Relaxed structures: HfZrSi2O8

In HfZrSi2O8, one Si atom in 6 (site 1 of 2) was replaced by Al, Ga or Ge. All runs used one cell of 36 atoms, in which the atoms and the lattice relaxed.

Ga substituting for Si (site 1 of 2) in HfZrSi2O8 (I-4m2), 1 in 6, spin-polarized, relaxed in PBE (VASP):
{"group": "I-4m2", "cell": {"a": 6.661, "c": 18.352}, "sites": [["Ga", "2a", 0, 0, 0], ["Hf", "2b", 0, 0, 0.5], ["Hf", "4e", 0, 0, 0.1667], ["O", "8i", 0, 0.1822, 0.3931], ["O", "8i", 0, 0.1844, 0.7268], ["O", "8i", 0, 0.1924, 0.0699], ["O", "8i", 0, 0.3138, 0.1926], ["O", "8i", 0, 0.314, 0.5234], ["O", "8i", 0, 0.3164, 0.857], ["Si", "2c", 0, 0.5, 0.25], ["Si", "4e", 0, 0, 0.3328], ["Si", "4f", 0, 0.5, 0.5825], ["Zr", "2d", 0, 0.5, 0.75], ["Zr", "4f", 0, 0.5, 0.0875]]}
